Relaxed structures: Hg7Se2Te5

In Hg7Se2Te5, one Se atom in 6 (site 1 of 2) was replaced by P, S or Sb. All runs used one cell of 42 atoms, in which the atoms and the lattice relaxed.

Hg7Se2Te5 (Cm), relaxed in r2SCAN+D3(BJ)-ATM:
{"group": "Cm", "cell": {"a": 7.882, "b": 4.549, "c": 26.137, "beta": 95.77}, "sites": [["Hg", "2a", 0.003, 0, 0.0095], ["Hg", "2a", 0.0712, 0.5, 0.7138], ["Hg", "2a", 0.1398, 0, 0.4195], ["Hg", "2a", 0.2136, 0.5, 0.1408], ["Hg", "2a", 0.2871, 0, 0.8613], ["Hg", "2a", 0.3553, 0.5, 0.5662], ["Hg", "2a", 0.4291, 0, 0.2879], ["Se", "2a", 0.1057, 0, 0.3172], ["Se", "2a", 0.1795, 0.5, 0.0382], ["Te", "2a", 0.0352, 0.5, 0.6055], ["Te", "2a", 0.2511, 0, 0.7529], ["Te", "2a", 0.3195, 0.5, 0.4582], ["Te", "2a", 0.3931, 0, 0.179], ["Te", "2a", 0.4668, 0.5, 0.9]]}

P substituting for Se (site 1 of 2) in Hg7Se2Te5 (Cm), 1 in 6, relaxed in r2SCAN:
42
Lattice="0.0021 -7.8715 -0.0001 6.8185 -3.9375 0.0001 -2.2722 1.313 26.1643" pbc="T T T"
Hg 4.546 -7.872 0.253
Hg 2.273 -3.935 0.274
Hg -0.001 0 0.274
Se 4.548 -10.494 1.022
Se 2.276 -6.561 1.022
Se -0.002 -2.625 1.023
Hg 4.547 -10.446 3.715
Hg 2.316 -6.584 3.714
Hg -0.043 -2.648 3.716
Te 0.029 -5.263 4.727
Te 4.546 -5.217 4.728
Te 2.245 -1.328 4.728
Hg 2.46 -9.073 7.666
Hg 4.541 -5.464 7.666
Hg -0.185 -5.142 7.666
Se 2.272 -3.934 8.237
Se -0.001 -0.001 8.237
P 4.548 -7.873 8.345
Hg 4.548 -7.872 10.811
Hg 2.273 -3.936 10.877
Hg 0 0.001 10.877
Te 4.549 -10.49 11.969
Te 2.282 -6.563 11.968
Te -0.004 -2.627 11.969
Hg 2.262 -6.552 14.76
Hg 0.015 -2.616 14.761
Hg 4.546 -2.64 14.761
Te 2.285 -9.179 15.834
Te 4.548 -5.259 15.835
Te -0.005 -5.243 15.834
Hg 2.277 -9.183 18.649
Hg 4.547 -5.251 18.649
Hg 0.001 -5.247 18.649
Te 4.55 -7.873 19.703
Te 2.276 -3.936 19.697
Te 0.002 -0.001 19.697
Hg 4.551 -7.874 22.537
Hg 2.274 -3.932 22.53
Hg -0.003 -0.002 22.53
Te 2.275 -6.559 23.549
Te 0.003 -2.623 23.562
Te 4.547 -2.626 23.562

P substituting for Se (site 1 of 2) in Hg7Se2Te5 (Cm), 1 in 6, relaxed in PBEsol:
42
Lattice="0.001 -7.7973 0.0008 6.7551 -3.8995 0.0013 -2.2483 1.2973 25.9147" pbc="T T T"
Hg 4.501 -7.797 0.25
Hg 2.25 -3.898 0.264
Hg -0.003 0.001 0.263
Se 4.503 -10.394 1.016
Se 2.253 -6.499 1.015
Se -0.003 -2.6 1.014
Hg 4.505 -10.356 3.682
Hg 2.29 -6.52 3.681
Hg -0.035 -2.621 3.681
Te 0.027 -5.214 4.69
Te 4.505 -5.171 4.691
Te 2.227 -1.316 4.69
Hg 2.427 -8.996 7.587
Hg 4.501 -5.4 7.587
Hg -0.172 -5.1 7.585
Se 2.253 -3.9 8.16
Se 0.001 -0.002 8.16
P 4.506 -7.799 8.263
Hg 4.508 -7.8 10.716
Hg 2.254 -3.901 10.785
Hg 0.002 -0.002 10.784
Te 4.507 -10.39 11.857
Te 2.264 -6.505 11.855
Te -0.004 -2.606 11.855
Hg 2.244 -6.493 14.624
Hg 0.014 -2.594 14.625
Hg 4.506 -2.614 14.625
Te 2.263 -9.094 15.684
Te -0.004 -5.196 15.683
Te 4.506 -5.209 15.684
Hg 2.256 -9.097 18.473
Hg 0.003 -5.199 18.472
Hg 4.506 -5.201 18.472
Te 4.508 -7.8 19.514
Te 2.255 -3.9 19.509
Te 0.003 -0.002 19.508
Hg 4.509 -7.801 22.318
Hg 2.254 -3.897 22.313
Hg 0 -0.003 22.312
Te 2.254 -6.499 23.325
Te 0.004 -2.6 23.335
Te 4.506 -2.602 23.336

P substituting for Se (site 1 of 2) in Hg7Se2Te5 (Cm), 1 in 6, relaxed in HSE06:
42
Lattice="0.0012 -7.8748 0.0006 6.8219 -3.9384 0.0006 -2.2728 1.3109 26.057" pbc="T T T"
Hg 4.547 -7.877 0.244
Hg 2.273 -3.939 0.258
Hg -0.002 -0.002 0.257
Se 2.276 -6.565 1.012
Se -0.002 -2.628 1.012
Se 4.547 -2.625 1.012
Hg 4.55 -10.456 3.706
Hg 2.312 -6.581 3.706
Hg -0.035 -2.643 3.706
Te 0.025 -5.262 4.701
Te 4.549 -5.222 4.701
Te 2.252 -1.325 4.701
Hg 2.458 -9.08 7.618
Hg 4.547 -5.46 7.618
Hg -0.18 -5.145 7.617
Se 0.003 -7.875 8.218
Se 2.277 -3.937 8.218
P 4.552 -7.875 8.31
Hg 0.002 -7.875 10.849
Hg 4.55 -7.876 10.779
Hg 2.276 -3.938 10.849
Te 4.551 -10.494 11.93
Te 2.283 -6.566 11.929
Te -0.004 -2.628 11.929
Hg 2.267 -6.559 14.719
Hg 0.011 -2.621 14.719
Hg 4.549 -2.638 14.719
Te 2.283 -9.185 15.771
Te 4.55 -5.259 15.77
Te -0.003 -5.248 15.77
Hg 0 -5.252 18.583
Hg 4.548 -5.253 18.583
Hg 2.274 -1.315 18.582
Te 4.549 -7.878 19.613
Te 2.275 -3.94 19.611
Te 0 -0.003 19.61
Hg 4.55 -7.88 22.44
Hg 2.273 -3.938 22.439
Hg -0.003 -0.005 22.438
Te 2.275 -6.566 23.443
Te 0 -2.628 23.451
Te 4.548 -2.629 23.452

S substituting for Se (site 1 of 2) in Hg7Se2Te5 (Cm), 1 in 6, relaxed in r2SCAN:
42
Lattice="0.0014 -7.9033 -0.0004 6.8455 -3.9529 -0.0005 -2.2828 1.319 26.0781" pbc="T T T"
Hg 4.565 -7.905 0.263
Hg 2.281 -3.953 0.253
Hg -0.001 0.001 0.253
Se 2.281 -6.586 1.021
Se 0.003 -2.633 1.022
Se 4.564 -2.639 1.021
Hg 2.282 -6.586 3.698
Hg 0 -2.633 3.698
Hg 4.563 -2.635 3.698
Te 2.289 -9.218 4.698
Te -0.004 -5.266 4.698
Te 4.564 -5.275 4.698
Hg 2.351 -9.18 7.543
Hg 4.563 -5.349 7.543
Hg -0.07 -5.228 7.542
S 4.564 -7.904 8.282
Se 2.282 -3.952 8.261
Se 0 0.001 8.262
Hg 4.563 -7.903 10.853
Hg 2.28 -3.951 10.924
Hg -0.001 0.001 10.924
Te 4.564 -10.524 11.918
Te 2.295 -6.593 11.919
Te -0.012 -2.641 11.919
Hg 4.563 -10.522 14.738
Hg 2.294 -6.593 14.74
Hg -0.014 -2.641 14.74
Te 0.009 -5.273 15.773
Te 4.564 -5.259 15.773
Te 2.273 -1.322 15.773
Hg 0.003 -5.269 18.601
Hg 4.564 -5.266 18.601
Hg 2.279 -1.319 18.601
Te 4.565 -7.903 19.621
Te 2.283 -3.952 19.63
Te 0.001 0.001 19.63
Hg 0.003 -7.902 22.465
Hg 4.562 -7.902 22.455
Hg 2.282 -3.953 22.465
Te 4.566 -10.536 23.474
Te 2.285 -6.587 23.481
Te -0.001 -2.635 23.475

S substituting for Se (site 1 of 2) in Hg7Se2Te5 (Cm), 1 in 6, relaxed in PBEsol:
42
Lattice="0.0006 -7.8285 -0.0005 6.7814 -3.9148 -0.0012 -2.2643 1.3065 25.8392" pbc="T T T"
Hg -0.001 -7.827 0.245
Hg 2.259 -3.913 0.245
Hg 4.52 -7.828 0.254
Se 2.259 -6.522 1.008
Se 0.002 -2.607 1.009
Se 4.52 -2.612 1.008
Hg 2.26 -6.523 3.662
Hg 0.001 -2.609 3.663
Hg 4.521 -2.611 3.662
Te 2.266 -9.131 4.656
Te -0.004 -5.217 4.656
Te 4.522 -5.225 4.656
Hg 2.328 -9.092 7.477
Hg 4.518 -5.3 7.477
Hg -0.074 -5.177 7.477
S 4.519 -7.828 8.206
Se 2.258 -3.914 8.182
Se -0.002 0.001 8.182
Hg 4.519 -7.829 10.756
Hg 2.259 -3.914 10.824
Hg -0.002 0 10.825
Te 4.521 -10.425 11.814
Te 2.272 -6.531 11.815
Te -0.012 -2.617 11.815
Hg 4.519 -10.425 14.608
Hg 2.27 -6.53 14.609
Hg -0.014 -2.615 14.609
Te 0.006 -5.223 15.631
Te 4.52 -5.21 15.63
Te 2.251 -1.309 15.631
Hg -0.001 -5.219 18.431
Hg 4.519 -5.216 18.43
Hg 2.256 -1.305 18.431
Te 4.519 -7.828 19.442
Te 2.259 -3.914 19.448
Te -0.001 0.001 19.449
Hg 4.516 -7.826 22.246
Hg -0.001 -7.826 22.253
Hg 2.257 -3.914 22.253
Te 4.519 -10.436 23.255
Te 2.259 -6.523 23.262
Te -0.003 -2.609 23.256

S substituting for Se (site 1 of 2) in Hg7Se2Te5 (Cm), 1 in 6, relaxed in HSE06:
42
Lattice="0.0184 -7.8944 0.0014 6.8533 -3.9631 0.0072 -2.2596 1.3164 26.0247" pbc="T T T"
Hg 0.019 -7.894 0.237
Hg 4.583 -7.905 0.248
Hg 2.291 -3.953 0.238
Se 2.298 -6.584 1.02
Se 0.012 -2.631 1.016
Se 4.572 -2.646 1.021
Hg 2.294 -6.583 3.696
Hg 0.006 -2.63 3.692
Hg 4.567 -2.643 3.697
Te 2.313 -9.213 4.689
Te 0.012 -5.261 4.686
Te 4.58 -5.281 4.69
Hg 2.377 -9.181 7.527
Hg 4.586 -5.351 7.528
Hg -0.046 -5.225 7.523
Se 0.03 -7.896 8.264
S 4.592 -7.907 8.284
Se 2.302 -3.956 8.265
Hg 4.587 -7.906 10.855
Hg 2.295 -3.953 10.928
Hg 0.005 0 10.925
Te 4.601 -10.525 11.912
Te 2.324 -6.594 11.908
Te 0.008 -2.641 11.906
Hg 4.598 -10.525 14.731
Hg 2.319 -6.592 14.727
Hg 0.006 -2.639 14.726
Te 0.038 -5.271 15.743
Te 4.593 -5.269 15.748
Te 2.296 -1.329 15.745
Hg 0.028 -5.266 18.568
Hg 4.59 -5.275 18.574
Hg 2.298 -1.324 18.571
Te 0.04 -7.898 19.583
Te 4.603 -7.909 19.583
Te 2.312 -3.957 19.585
Hg 4.598 -7.907 22.414
Hg 2.308 -3.957 22.416
Hg 0.019 -0.002 22.413
Te 4.611 -10.54 23.42
Te 2.321 -6.589 23.422
Te 0.029 -2.636 23.414

Sb substituting for Se (site 1 of 2) in Hg7Se2Te5 (Cm), 1 in 6, relaxed in r2SCAN (doubtful):
42
Lattice="0.0056 -7.9308 0.006 6.8766 -3.9703 0.0131 -2.2536 1.3036 26.1442" pbc="T T T"
Hg 4.591 -7.937 0.224
Hg 2.302 -3.971 0.26
Hg 0.006 -0.007 0.254
Se 4.597 -10.573 0.988
Se 2.306 -6.618 0.984
Se 0.001 -2.654 0.975
Hg 4.603 -10.507 3.681
Hg 2.371 -6.655 3.678
Hg -0.054 -2.691 3.668
Te 4.597 -5.242 4.649
Te 2.255 -1.358 4.642
Te 0.06 -5.32 4.65
Hg 2.326 -9.243 7.558
Hg 0.001 -5.287 7.563
Hg 4.59 -5.319 7.558
Sb 4.6 -7.94 8.344
Se 2.305 -3.97 8.266
Se 0.008 -0.008 8.259
Hg 2.304 -3.971 10.921
Hg 0.009 -0.006 10.915
Hg 4.609 -7.944 11.068
Te 2.284 -6.603 12.017
Te 4.597 -2.687 12.03
Te 0.044 -2.633 12.025
Hg 2.281 -6.599 14.827
Hg 4.602 -2.693 14.84
Hg 0.053 -2.632 14.835
Te 2.341 -9.247 15.864
Te 0.002 -5.284 15.856
Te 4.603 -5.327 15.864
Hg 2.329 -9.26 18.689
Hg 0.027 -5.298 18.683
Hg 4.61 -5.309 18.69
Te 4.618 -7.948 19.713
Te 2.321 -3.977 19.688
Te 0.025 -0.014 19.681
Hg 2.33 -3.976 22.526
Hg 0.028 -0.022 22.52
Hg 4.632 -7.956 22.554
Te 2.329 -6.627 23.508
Te 0.041 -2.66 23.53
Te 4.621 -2.669 23.537

Sb substituting for Se (site 1 of 2) in Hg7Se2Te5 (Cm), 1 in 6, relaxed in PBEsol:
42
Lattice="0.0058 -7.855 0.0139 6.8114 -3.9325 0.0278 -2.1908 1.2648 25.8993" pbc="T T T"
Hg 4.535 -7.853 0.235
Hg -0.006 0.003 0.242
Hg 2.267 -3.926 0.256
Se 4.541 -10.464 0.995
Se 2.271 -6.546 0.989
Se -0.012 -2.62 0.967
Hg -0.04 -2.658 3.635
Hg 4.56 -10.421 3.663
Hg 2.335 -6.583 3.658
Te 0.049 -5.263 4.623
Te 4.552 -5.195 4.622
Te 2.236 -1.342 4.609
Hg 2.305 -9.166 7.492
Hg 0.04 -5.258 7.5
Hg 4.557 -5.265 7.492
Se 2.298 -3.937 8.203
Se 0.02 -0.018 8.189
Sb 4.573 -7.875 8.276
Hg 2.306 -3.947 10.841
Hg 0.032 -0.02 10.828
Hg 4.605 -7.893 10.985
Te 2.296 -6.56 11.909
Te 4.577 -2.676 11.938
Te 0.067 -2.622 11.924
Hg 2.297 -6.56 14.692
Hg 4.593 -2.685 14.724
Hg 0.083 -2.631 14.71
Te 2.35 -9.177 15.732
Te 0.038 -5.256 15.717
Te 4.589 -5.298 15.732
Hg 2.342 -9.193 18.529
Hg 0.065 -5.272 18.516
Hg 4.599 -5.282 18.529
Te 4.609 -7.895 19.545
Te 2.333 -3.96 19.514
Te 0.057 -0.036 19.501
Hg 2.341 -3.962 22.323
Hg 0.063 -0.043 22.309
Hg 4.62 -7.902 22.355
Te 2.339 -6.585 23.302
Te 0.073 -2.656 23.312
Te 4.609 -2.664 23.326

Sb substituting for Se (site 1 of 2) in Hg7Se2Te5 (Cm), 1 in 6, relaxed in r2SCAN+D3(BJ)-ATM:
42
Lattice="0.0092 -7.892 0.0201 6.8476 -3.9539 0.0404 -2.1667 1.2516 26.0072" pbc="T T T"
Hg 4.553 -7.887 0.248
Hg 2.276 -3.941 0.281
Hg -0.012 0.004 0.26
Se 4.564 -10.509 1.011
Se 2.279 -6.574 1.002
Se -0.018 -2.631 0.971
Hg 4.589 -10.448 3.692
Hg 2.366 -6.624 3.684
Hg -0.06 -2.684 3.652
Te 0.059 -5.292 4.649
Te 4.577 -5.208 4.645
Te 2.236 -1.355 4.625
Hg 2.35 -9.195 7.532
Hg 4.584 -5.324 7.532
Hg 0.054 -5.289 7.552
Se 2.325 -3.958 8.23
Se 0.028 -0.03 8.21
Sb 4.619 -7.925 8.332
Hg 2.336 -3.972 10.875
Hg 0.046 -0.032 10.855
Hg 4.664 -7.951 11.047
Te 2.329 -6.602 11.949
Te 4.619 -2.709 12.001
Te 0.094 -2.641 11.981
Hg 2.332 -6.604 14.74
Hg 0.116 -2.656 14.782
Hg 4.644 -2.721 14.802
Te 2.395 -9.229 15.81
Te 0.069 -5.297 15.789
Te 4.637 -5.346 15.81
Hg 2.387 -9.249 18.621
Hg 0.098 -5.314 18.603
Hg 4.65 -5.329 18.621
Te 4.666 -7.951 19.649
Te 2.375 -3.992 19.607
Te 0.083 -0.054 19.587
Hg 2.385 -3.995 22.429
Hg 0.09 -0.062 22.409
Hg 4.681 -7.96 22.476
Te 2.382 -6.632 23.411
Te 0.104 -2.684 23.427
Te 4.663 -2.696 23.447

Sb substituting for Se (site 1 of 2) in Hg7Se2Te5 (Cm), 1 in 6, relaxed in HSE06:
42
Lattice="0.0014 -7.9195 -0.0001 6.8608 -3.961 -0.0001 -2.287 1.3204 26.1658" pbc="T T T"
Hg 4.576 -7.922 0.199
Hg 2.29 -3.961 0.232
Hg 0.002 -0.003 0.232
Se 4.579 -10.555 0.969
Se 2.296 -6.605 0.969
Se -0.003 -2.646 0.969
Hg 4.577 -10.503 3.663
Hg 2.339 -6.631 3.662
Hg -0.048 -2.671 3.663
Te 0.043 -5.305 4.642
Te 4.577 -5.237 4.642
Te 2.25 -1.345 4.642
Hg 2.292 -9.236 7.55
Hg -0.006 -5.276 7.55
Hg 4.572 -5.286 7.55
Sb 4.575 -7.921 8.325
Se 2.288 -3.96 8.292
Se 0 -0.001 8.292
Hg 4.572 -7.919 11.041
Hg 2.286 -3.959 10.953
Hg -0.002 0.001 10.953
Te 2.266 -6.588 12.041
Te 4.573 -2.663 12.04
Te 0.02 -2.628 12.041
Hg 2.259 -6.582 14.846
Hg 4.571 -2.669 14.846
Hg 0.025 -2.622 14.846
Te 2.305 -9.228 15.87
Te -0.019 -5.268 15.87
Te 4.573 -5.3 15.87
Hg 2.29 -9.236 18.693
Hg -0.003 -5.277 18.693
Hg 4.573 -5.282 18.693
Te 4.575 -7.92 19.705
Te 2.287 -3.958 19.694
Te -0.001 0.001 19.694
Hg 4.581 -7.923 22.542
Hg 2.288 -3.954 22.532
Hg -0.005 -0.003 22.532
Te 2.288 -6.6 23.508
Te 0.003 -2.639 23.529
Te 4.575 -2.643 23.529
